Relaxed structures from a DFT study of InGaZnO4 (R3m) with Nb on 25% of the Zn sites (3.1×10²¹ cm⁻³); crystal with Ga and Zn in separate layers, periodic array of neutral dopants, at the undoped r2SCAN lattice

They can include metastable forms, forms that only their symmetry keeps from distorting, and reference structures, such as a clean host or a free molecule. Many lattices were held, and may come from another functional.

A doped cell (Ga4In4NbZn3O16, net moment 2 μB), relaxed in r2SCAN on the undoped crystal's lattice:
{"group": "R3m", "cell": {"a": 6.621, "c": 25.765}, "sites": [["Ga", "3a", 0, 0, 0.5684], ["Ga", "9b", 0.1689, 0.3378, 0.8996], ["In", "3a", 0, 0, 0.7819], ["In", "9b", 0.1678, 0.3356, 0.1185], ["Nb", "3a", 0, 0, 0.9964], ["O", "3a", 0, 0, 0.0782], ["O", "3a", 0, 0, 0.4932], ["O", "3a", 0, 0, 0.6455], ["O", "3a", 0, 0, 0.9088], ["O", "9b", 0, 0.5, 0.9032], ["O", "9b", 0.0024, 0.5012, 0.0765], ["O", "9b", 0.0052, 0.5026, 0.4924], ["O", "9b", 0.1722, 0.3445, 0.9787], ["Zn", "9b", 0.1686, 0.3373, 0.3346]]}
